Relaxed structures: BaAg3In4

The amount of Al in BaAg3In4 was varied, by putting it in place of one In atom in cells of 32, 16 and 8 atoms. In each cell the atoms and the lattice relaxed.

BaAg3In4 (P4/mmm), relaxed in PBEsol (our DFT code):
{"group": "P4/mmm", "cell": {"a": 4.629, "c": 9.295}, "sites": [["Ag", "1b", 0, 0, 0.5], ["Ag", "2h", 0.5, 0.5, 0.1466], ["Ba", "1a", 0, 0, 0], ["In", "4i", 0, 0.5, 0.3248]]}

BaAg3In4 (P4/mmm), relaxed in OFR2 (VASP):
{"group": "P4/mmm", "cell": {"a": 4.643, "c": 9.272}, "sites": [["Ag", "1b", 0, 0, 0.5], ["Ag", "2h", 0.5, 0.5, 0.1473], ["Ba", "1a", 0, 0, 0], ["In", "4i", 0, 0.5, 0.3253]]}

Al substituting for In in BaAg3In4 (P4/mmm), 6.25% Al, relaxed in r2SCAN (our DFT code):
32
Lattice="0 9.4836 0 -9.4755 0 0 4.7377 4.7418 9.1133" pbc="T T T"
Ba -4.738 0.009 0.003
Ba -4.738 4.733 0.003
Ba 0 4.744 0.012
Ba 0 9.481 0.012
Ag -7.245 2.371 1.427
Ag -2.231 2.371 1.427
Ag -7.105 7.113 1.384
Ag -2.37 7.113 1.384
In -4.738 2.371 2.934
Al 0 2.371 3.019
In -7.111 4.719 2.968
In -2.364 4.719 2.968
In -4.738 7.113 2.973
In 0 7.113 2.982
In -7.111 9.507 2.968
In -2.364 9.507 2.968
Ag 0 4.672 4.495
Ag 0 9.553 4.495
Ag -4.738 4.738 4.555
Ag -4.738 9.488 4.555
In -2.358 4.748 6.14
In 2.358 4.748 6.14
In 0 7.113 6.103
In -2.358 9.477 6.14
In 2.358 9.477 6.14
In -4.738 11.855 6.139
In 0 11.855 6.112
In -4.738 7.113 6.153
Ag -2.359 11.855 7.734
Ag 2.359 11.855 7.734
Ag -2.359 7.113 7.76
Ag 2.359 7.113 7.76

Al substituting for In in BaAg3In4 (P4/mmm), 6.25% Al, relaxed in PBEsol (our DFT code):
32
Lattice="0 9.2935 0 -9.283 0 0 4.6415 4.6467 9.156" pbc="T T T"
Ba -4.642 0.011 0.006
Ba -4.642 4.636 0.006
Ba 0 4.653 0.009
Ba 0 9.287 0.009
Ag -7.096 2.323 1.403
Ag -2.187 2.323 1.403
Ag -6.96 6.97 1.366
Ag -2.323 6.97 1.366
In -4.642 2.323 2.929
Al 0 2.323 3.008
In -6.967 4.627 2.967
In -2.316 4.627 2.967
In -4.642 6.97 2.974
In 0 6.97 2.984
In -6.967 9.313 2.967
In -2.316 9.313 2.967
Ag 0 4.577 4.519
Ag 0 9.363 4.519
Ag -4.642 4.642 4.576
Ag -4.642 9.298 4.576
In 0 6.97 6.145
In -2.309 4.652 6.183
In 2.309 4.652 6.183
In -4.642 6.97 6.197
In -2.309 9.288 6.183
In 2.309 9.288 6.183
In -4.642 11.617 6.185
In 0 11.617 6.167
Ag -2.309 6.97 7.819
Ag 2.309 6.97 7.819
Ag -2.312 11.617 7.799
Ag 2.312 11.617 7.799

Al substituting for In in BaAg3In4 (P4/mmm), 12.5% Al, relaxed in r2SCAN (our DFT code):
16
Lattice="-4.7126 4.7218 0 -4.7126 -4.7218 0 4.7126 0 9.0938" pbc="T T T"
Ba -4.713 0.018 0.016
Ba -4.713 4.704 0.016
Ag -2.507 -2.361 1.437
Ag -2.206 2.361 1.437
In -4.713 2.361 2.934
Al -4.713 -2.361 3.031
In -7.069 0 2.965
In -2.356 0 2.965
Ag -4.713 -0.062 4.482
Ag 0 0.062 4.482
In 0 -2.361 6.072
In -2.356 0 6.12
In 2.356 0 6.12
In 0 2.361 6.098
Ag -2.347 -2.361 7.74
Ag -2.366 2.361 7.74

Al substituting for In in BaAg3In4 (P4/mmm), 12.5% Al, relaxed in PBEsol (our DFT code):
16
Lattice="-4.634 4.6544 0 -4.634 -4.6544 0 4.634 0 9.0789" pbc="T T T"
Ba -4.634 0.025 0.016
Ba -4.634 4.63 0.016
Ag -2.465 -2.327 1.41
Ag -2.169 2.327 1.41
In -6.951 0 2.943
In -2.317 0 2.943
In -4.634 2.327 2.923
Al -4.634 -2.327 3.009
Ag -4.634 -0.065 4.478
Ag 0 0.065 4.478
In 0 -2.327 6.068
In -2.317 0 6.125
In 2.317 0 6.125
In 0 2.327 6.112
Ag -2.301 -2.327 7.748
Ag -2.333 2.327 7.748

Al substituting for In in BaAg3In4 (P4/mmm), 25% Al, relaxed in r2SCAN (our DFT code):
8
Lattice="4.6194 0 0 0 4.6177 0 0 0 9.2587" pbc="T T T"
Ba 0 0 0.036
Ag 2.31 2.309 1.467
In 2.31 0 3.01
Al 0 2.309 3.05
Ag 0 0 4.513
In 2.31 0 6.23
In 0 2.309 6.173
Ag 2.31 2.309 7.927

Al substituting for In in BaAg3In4 (P4/mmm), 25% Al, relaxed in PBEsol (our DFT code):
8
Lattice="4.5639 0 0 0 4.5687 0 0 0 9.1823" pbc="T T T"
Ba 0 0 0.035
Ag 2.282 2.284 1.44
In 2.282 0 2.974
Al 0 2.284 3.005
Ag 0 0 4.482
In 0 2.284 6.141
In 2.282 0 6.19
Ag 2.282 2.284 7.871

Al substituting for In in BaAg3In4 (P4/mmm), 25% Al, relaxed in OFR2 (VASP):
8
Lattice="4.5814 0 0 0 4.5815 0 0 0 9.1585" pbc="T T T"
Ba 0 0 0.033
Ag 2.291 2.291 1.443
In 2.291 0 2.971
Al 0 2.291 3.005
Ag 0 0 4.471
In 0 2.291 6.12
In 2.291 0 6.17
Ag 2.291 2.291 7.842
